Relaxed structures: ZnS

Films of ZnS with (110) faces were cut to different thicknesses. Each has the bulk's composition, and bare surfaces. The in-plane lattice was held at the bulk's, and all atoms relaxed.

The (110) surface of ZnS (F-43m), 17.1 Å film, relaxed in PBEsol (GPAW):
18
Lattice="5.3548 0 0 0 3.7864 0 0 0 28.1637" pbc="T T F"
S 2.048 3.155 6.355
Zn 3.106 1.262 6.939
Zn 0.817 3.155 8.303
S 4.826 1.262 8.416
Zn 3.474 1.262 10.318
S 2.124 3.155 10.265
S 4.817 1.262 12.195
Zn 0.805 3.155 12.173
Zn 3.472 1.262 14.082
S 2.133 3.155 14.082
S 4.817 1.262 15.969
Zn 0.805 3.155 15.99
Zn 3.474 1.262 17.846
S 2.124 3.155 17.898
S 4.826 1.262 19.747
Zn 0.817 3.155 19.861
Zn 3.106 1.262 21.225
S 2.048 3.155 21.808
